Computed properties of In2GaAs2Sb (I4mm)

The starting structure is that of InAs (Fm-3m), with 1/3 of the As replaced by Sb and 1/3 of the In replaced by Ga in one ordered arrangement.

Structure relaxed by PBE in a DFT program. Relaxed separately: the machine-learned potential PET-MAD-S 1.6.

Computing times, on virtual CPUs of a shared Intel Xeon (Granite Rapids) server
Method | k-points | One run
PBE | 9×9×9 | 2.2 min on 1 CPU
r2SCAN+SOC | 9×9×9 | 6 min on 2 CPUs
PET-MAD-S 1.6 | n/a | under 1 s on 1 CPU
One run is the wall time to compute the 6-atom cell from scratch, at fixed geometry with those k-points, plus any analysis of its bands, orbitals and charges, which differs between methods.

A machine-learned potential finds that this structure, once disturbed, distorts and gains at least 68 meV per atom. The density of states is a broadened average over interpolated bands, and can be 20% or more from the value at the Fermi level itself.

Formation energy (eV/atom): PBE gives 0.049, PET-MAD-S 1.6 gives −0.008
Volume per atom (Å³): PBE gives 24.40, PET-MAD-S 1.6 gives 23.54
Density of states at E_F (states/eV per atom): PBE gives 0.57

It has no band gap in PBE. With 12×12×12 k-points in place of 9×9×9, PBE gives a density of states at E_F of 0.62 states/eV per atom.

At 0 K, PET-MAD-S 1.6 finds it unstable, with imaginary vibration at the zone centre (down to 98i cm⁻¹). In PBE it is unstable against its elements.

data_In2GaAs2Sb
_symmetry_space_group_name_H-M 'I4mm'
_symmetry_Int_Tables_number 107
_cell_length_a 4.124
_cell_length_b 4.124
_cell_length_c 17.216
_cell_angle_alpha 90
_cell_angle_beta 90
_cell_angle_gamma 90
loop_
_atom_site_label
_atom_site_fract_x
_atom_site_fract_y
_atom_site_fract_z
Ga1 0 0 0.5083
As1 0 0 0.9989
As2 0 0 0.6616
In1 0 0 0.1603
In2 0 0 0.8305
Sb1 0 0 0.3404